Relaxed structures: AlRu

In AlRu, a fraction x of the Ru atoms was replaced by Co. Every composition used one cell of 8 atoms with 4 of these sites, and the atoms and the lattice relaxed.

Al4CoRu3 (Im-3m), relaxed in PBE:
{"group": "Im-3m", "cell": {"a": 5.947}, "sites": [["Al", "8c", 0.25, 0.25, 0.25], ["Co", "2a", 0, 0, 0], ["Ru", "6b", 0, 0, 0.5]]}

Al2CoRu (P4/mmm), relaxed in PBE:
{"group": "P4/mmm", "cell": {"a": 4.129, "c": 2.975}, "sites": [["Al", "2f", 0, 0.5, 0], ["Co", "1d", 0.5, 0.5, 0.5], ["Ru", "1b", 0, 0, 0.5]]}

Al4Co3Ru (Im-3m), relaxed in PBE:
{"group": "Im-3m", "cell": {"a": 5.794}, "sites": [["Al", "8c", 0.25, 0.25, 0.25], ["Co", "6b", 0, 0, 0.5], ["Ru", "2a", 0, 0, 0]]}
